Crystal record: InAl4N2P3 (R3m)

The starting structure is that of AlP (F-43m), with 2/5 of the P replaced by N and 1/5 of the Al replaced by In in one ordered arrangement.

Method
Our DFT code relaxed the cell in HSE06, with our DFT code's soft PAW datasets, plane waves to 420 eV, Gaussian smearing of 0.02 eV. A copy was also relaxed with r2SCAN (our DFT code) and the machine-learned potential SevenNet-l3i5.

Computing times, on virtual CPUs of a shared AMD EPYC server
Method | k-points | One run
HSE06 (our DFT code) | 9×9×9 | 72 s on 12 CPUs
HSE06 (VASP) | 4×4×4 | not given
r2SCAN (our DFT code) | 9×9×9 | 88 s on 1 CPU
r2SCAN+rVV10 (our DFT code) | 9×9×9 | 75 s on 1 CPU
HSE12s+SOC (our DFT code) | 5×5×5 | 5.2 min on 6 CPUs
SevenNet-l3i5 | n/a | under 1 s on 1 CPU
One run is the wall time to compute the 10-atom cell from scratch, at fixed geometry with those k-points, plus any analysis of its bands, orbitals and charges, which differs between methods. Semilocal runs correct the energies, forces and stresses of HSE06 (VASP) for a coarse k-mesh, and a single run's time leaves them out.

The formation energy's elemental references include orthorhombic P.

Properties
Method | Band gap (eV) | Formation energy (eV/atom) | Volume per atom (Å³) | Bulk modulus (GPa)
HSE06 | 0.59 | −0.557 | 17.17 | n/a
r2SCAN | 0.21 | −0.624 | 17.25 | n/a
SevenNet-l3i5 | n/a | −0.510 | 17.39 | 88

In HSE06 the gap is direct; the valence edge is mainly P p; the conduction edge is mainly N s, In s and Al s.

Stability
At 0 K, PBEsol in our DFT code finds no imaginary vibration at the zone centre, though SevenNet-l3i5 finds it unstable, with imaginary vibration in a supercell of 40 atoms (down to 134i cm⁻¹).

Structure
The crystal is trigonal (R3m). Its primitive cell in extended XYZ format, in Å:
10
Lattice="-3.6425 0 0 1.8212 -3.1545 0 1.8212 1.0515 14.9445" pbc="T T T"
N 0 0 10.934
N -1.821 -1.051 5.288
Al 0 0 0.12
Al 0 0 9.063
Al 0 -2.103 5.798
Al -1.821 -1.051 3.406
P 1.821 -1.051 14.153
P 0 -2.103 8.135
P 0 0 2.469
In 1.821 -1.051 11.621